Relaxed structures: ZrNbMn4

In ZrNbMn4, one Nb atom in 4 was replaced by Ti, Cr or Pb. All runs used one cell of 24 atoms, in which the atoms and the lattice relaxed.

ZrNbMn4 (F-43m), spin-polarized, relaxed in PBEsol:
{"group": "F-43m", "cell": {"a": 6.837}, "sites": [["Mn", "16e", 0.1248, 0.1248, 0.6248], ["Nb", "4c", 0.25, 0.25, 0.25], ["Zr", "4a", 0, 0, 0]]}

ZrNbMn4 (F-43m), spin-polarized, relaxed in HSE06 (doubtful):
{"group": "F-43m", "cell": {"a": 7.483}, "sites": [["Mn", "16e", 0.1252, 0.1252, 0.6252], ["Nb", "4c", 0.25, 0.25, 0.25], ["Zr", "4a", 0, 0, 0]]}

Ti substituting for Nb in ZrNbMn4 (F-43m), 1 in 4, spin-polarized, relaxed in PBEsol:
{"group": "P-43m", "cell": {"a": 6.826}, "sites": [["Mn", "4e", 0.375, 0.375, 0.375], ["Mn", "12i", 0.125, 0.125, 0.3739], ["Nb", "3c", 0, 0.5, 0.5], ["Ti", "1a", 0, 0, 0], ["Zr", "4e", 0.2483, 0.2483, 0.7517]]}

Ti substituting for Nb in ZrNbMn4 (F-43m), 1 in 4, spin-polarized, relaxed in r2SCAN (doubtful):
{"group": "P-43m", "cell": {"a": 6.991}, "sites": [["Mn", "4e", 0.3753, 0.3753, 0.3753], ["Mn", "12i", 0.1252, 0.1252, 0.3754], ["Nb", "3c", 0, 0.5, 0.5], ["Ti", "1a", 0, 0, 0], ["Zr", "4e", 0.2483, 0.2483, 0.7517]]}

Cr substituting for Nb in ZrNbMn4 (F-43m), 1 in 4, spin-polarized, relaxed in PBEsol:
{"group": "P-43m", "cell": {"a": 6.8}, "sites": [["Cr", "1a", 0, 0, 0], ["Mn", "4e", 0.3756, 0.3756, 0.3756], ["Mn", "12i", 0.1242, 0.1242, 0.3724], ["Nb", "3c", 0, 0.5, 0.5], ["Zr", "4e", 0.245, 0.245, 0.755]]}

Cr substituting for Nb in ZrNbMn4 (F-43m), 1 in 4, spin-polarized, relaxed in r2SCAN (doubtful):
{"group": "P-43m", "cell": {"a": 6.955}, "sites": [["Cr", "1a", 0, 0, 0], ["Mn", "4e", 0.3745, 0.3745, 0.3745], ["Mn", "12i", 0.1221, 0.1221, 0.3699], ["Nb", "3c", 0, 0.5, 0.5], ["Zr", "4e", 0.2459, 0.2459, 0.7541]]}

Pb substituting for Nb in ZrNbMn4 (F-43m), 1 in 4, spin-polarized, relaxed in PBEsol:
{"group": "P-43m", "cell": {"a": 6.866}, "sites": [["Mn", "4e", 0.3764, 0.3764, 0.3764], ["Mn", "12i", 0.1278, 0.1278, 0.3789], ["Nb", "3c", 0, 0.5, 0.5], ["Pb", "1a", 0, 0, 0], ["Zr", "4e", 0.2495, 0.2495, 0.7505]]}

Pb substituting for Nb in ZrNbMn4 (F-43m), 1 in 4, spin-polarized, relaxed in r2SCAN (doubtful):
{"group": "P-43m", "cell": {"a": 7.375}, "sites": [["Mn", "4e", 0.3763, 0.3763, 0.3763], ["Mn", "12i", 0.1302, 0.1302, 0.3857], ["Nb", "3c", 0, 0.5, 0.5], ["Pb", "1a", 0, 0, 0], ["Zr", "4e", 0.2525, 0.2525, 0.7475]]}

Pb substituting for Nb in ZrNbMn4 (F-43m), 1 in 4, spin-polarized, relaxed in HSE06 (doubtful):
{"group": "P-43m", "cell": {"a": 7.593}, "sites": [["Mn", "4e", 0.3773, 0.3773, 0.3773], ["Mn", "12i", 0.1303, 0.1303, 0.3843], ["Nb", "3c", 0, 0.5, 0.5], ["Pb", "1a", 0, 0, 0], ["Zr", "4e", 0.2538, 0.2538, 0.7462]]}
